Relaxed structures: CdAs

The crystal structure of CdAs was changed from Pbca to zinc blende, wurtzite, NiAs type or rocksalt. The composition was held, and the atoms and the lattice relaxed within each structure's symmetry.

CdAs (F-43m), unstable to distortion according to a learned potential, relaxed in PBE (GPAW):
{"group": "F-43m", "cell": {"a": 6.12}, "sites": [["As", "4d", 0.25, 0.25, 0.75], ["Cd", "4a", 0, 0, 0]]}

CdAs (P63mc), unstable to distortion according to a learned potential, relaxed in PBE (GPAW):
{"group": "P6_3mc", "cell": {"a": 3.969, "c": 8.017}, "sites": [["As", "2b", "1/3", "2/3", 0.3508], ["Cd", "2b", "1/3", "2/3", 0.0252]]}

CdAs (P63/mmc), unstable to distortion according to a learned potential, relaxed in PBE (GPAW):
{"group": "P6_3/mmc", "cell": {"a": 4.205, "c": 6.051}, "sites": [["As", "2c", "1/3", "2/3", 0.25], ["Cd", "2a", 0, 0, 0]]}

CdAs (Fm-3m), relaxed in PBE (GPAW):
{"group": "Fm-3m", "cell": {"a": 5.65}, "sites": [["As", "4b", 0, 0, 0.5], ["Cd", "4a", 0, 0, 0]]}
